Relaxed structures: Cd4SSeTe2

In Cd4SSeTe2 at 0.5 GPa, every Cd atom was replaced by Mg, Zn or Pb. Each began in the structure of Cd4SSeTe2, and the atoms and the lattice relaxed at 0.5 GPa within its symmetry.

Mg4SSeTe2 (Pm), at 0.5 GPa, relaxed in PBE (GPAW):
{"group": "Pm", "cell": {"a": 7.063, "b": 4.351, "c": 7.542, "beta": 90.01}, "sites": [["Mg", "1a", 0.5337, 0, 0.3341], ["Mg", "1a", 0.9733, 0, 0.0103], ["Mg", "1b", 0.5172, 0.5, 0.8329], ["Mg", "1b", 0.9737, 0.5, 0.4895], ["S", "1a", 0.8819, 0, 0.3343], ["Se", "1b", 0.8817, 0.5, 0.8318], ["Te", "1a", 0.3703, 0, 0.0043], ["Te", "1b", 0.3722, 0.5, 0.4962]]}

Zn4SSeTe2 (Pm), at 0.5 GPa, relaxed in PBE (GPAW):
{"group": "Pm", "cell": {"a": 6.801, "b": 4.143, "c": 7.172, "beta": 90.02}, "sites": [["S", "1a", 0.8777, 0, 0.3343], ["Se", "1b", 0.8756, 0.5, 0.8325], ["Te", "1a", 0.3707, 0, 0.0036], ["Te", "1b", 0.3735, 0.5, 0.496], ["Zn", "1a", 0.5313, 0, 0.3334], ["Zn", "1a", 0.9802, 0, 0.0104], ["Zn", "1b", 0.5131, 0.5, 0.8329], ["Zn", "1b", 0.9819, 0.5, 0.4901]]}

Pb4SSeTe2 (Pm), at 0.5 GPa, relaxed in PBE (GPAW):
{"group": "Pm", "cell": {"a": 6.49, "b": 4.458, "c": 10.717, "beta": 90.34}, "sites": [["Pb", "1a", 0.4857, 0, 0.6734], ["Pb", "1a", 0.9361, 0, 0.0031], ["Pb", "1b", 0.4658, 0.5, 0.1745], ["Pb", "1b", 0.9354, 0.5, 0.5082], ["S", "1a", 0.9145, 0, 0.6661], ["Se", "1b", 0.9249, 0.5, 0.1768], ["Te", "1a", 0.4219, 0, 0.9821], ["Te", "1b", 0.4198, 0.5, 0.4825]]}
